Computed properties of TaIrS4 (Pmn21)

The starting structure is that of TaIrTe4 (Pmn2_1), with Te replaced by S.

How was it computed?
The geometry is from PBE+D3(BJ) (VASP, 450 eV cutoff) under symmetry constraints. Single-point runs followed with the hybrid PBE0@PBE (GPAW).

Computing times, on virtual CPUs of a shared server
Method | k-points | One run
PBE+D3(BJ) (VASP) | 7×2×2 | not given
PBE0@PBE (GPAW) | 4×1×1 | 2.2 min on 4 CPUs
One run is the wall time to compute the 24-atom cell from scratch, at fixed geometry with those k-points, plus any analysis of its bands, orbitals and charges, which differs between methods.

The PBE0@PBE k-mesh misses a band edge, which was reached by a step of 0.17 eV along the PBE+D3(BJ) bands. Spin-orbit coupling is left out of the properties listed below, though the crystal holds Ir. The formation energy's elemental references include the S8 molecule.

Where are the atoms?
The crystal is orthorhombic (Pmn21). Its primitive cell in extended XYZ format, in Å:
24
Lattice="3.4611 0 0 0 11.2323 0 0 0 11.4842" pbc="T T T"
S 1.731 1.197 1.631
S 0 10.036 7.373
S 1.731 1.697 7.026
S 0 9.535 1.283
S 1.731 3.495 4.053
S 0 7.737 9.795
S 1.731 4.957 10.212
S 0 6.275 4.47
S 0 0.626 4.428
S 1.731 10.606 10.17
S 0 2.235 9.866
S 1.731 8.997 4.124
S 0 3.949 1.167
S 1.731 7.283 6.909
S 0 4.594 7.276
S 1.731 6.638 1.534
Ta 0 0.561 0.024
Ta 1.731 10.672 5.766
Ta 0 2.884 5.666
Ta 1.731 8.349 11.408
Ir 0 6.011 11.46
Ir 1.731 5.221 5.718
Ir 0 8.341 5.672
Ir 1.731 2.891 11.414

What does the calculation predict?
Band gap (eV): PBE+D3(BJ) gives 0.24, PBE0@PBE gives 1.69
Formation energy (eV/atom): PBE+D3(BJ) gives −0.886
Volume per atom (Å³): PBE+D3(BJ) gives 18.60

What is known of its stability?
At 0 K, the machine-learned potential PET-OMat-S+D3(BJ) finds no imaginary vibration in a supercell of 48 atoms.